Relaxed structures: Co3Ru

Films of Co3Ru with (0001) faces were cut to different thicknesses. Each has the bulk's composition, and bare surfaces. The in-plane lattice was held at the bulk's, and all atoms relaxed.

The (0001) surface of Co3Ru (P63/mmc), 4.0 Å film, spin-polarized, relaxed in PBEsol (Quantum ESPRESSO):
8
Lattice="5.0199 0 0 -2.51 4.3474 0 0 0 14.9994" pbc="T T F"
Co 0 1.426 6.532
Ru 2.51 1.449 6.526
Co -1.275 3.635 6.532
Co 1.275 3.635 6.532
Co 1.235 0.713 8.468
Co 3.785 0.713 8.468
Ru 0 2.898 8.473
Co 2.51 2.922 8.468

The (0001) surface of Co3Ru (P63/mmc), 6.0 Å film, spin-polarized, relaxed in PBEsol (Quantum ESPRESSO):
12
Lattice="5.0199 0 0 -2.51 4.3474 0 0 0 16.9988" pbc="T T F"
Co 0 1.422 6.545
Ru 2.51 1.449 6.538
Co -1.278 3.636 6.545
Co 1.278 3.636 6.545
Co 1.235 0.713 8.499
Co 3.785 0.713 8.499
Ru 0 2.898 8.499
Co 2.51 2.922 8.499
Co 0 1.422 10.454
Ru 2.51 1.449 10.46
Co -1.278 3.636 10.454
Co 1.278 3.636 10.454

The (0001) surface of Co3Ru (P63/mmc), 8.0 Å film, spin-polarized, relaxed in PBEsol (Quantum ESPRESSO):
16
Lattice="5.0199 0 0 -2.51 4.3474 0 0 0 18.9982" pbc="T T F"
Co 0 1.427 6.503
Ru 2.51 1.449 6.506
Co -1.274 3.634 6.503
Co 1.274 3.634 6.503
Co 1.233 0.712 8.472
Co 3.787 0.712 8.472
Ru 0 2.898 8.48
Co 2.51 2.923 8.472
Co 0 1.424 10.527
Ru 2.51 1.449 10.518
Co -1.277 3.635 10.527
Co 1.277 3.635 10.527
Co 1.236 0.713 12.495
Co 3.784 0.713 12.495
Ru 0 2.898 12.492
Co 2.51 2.921 12.495
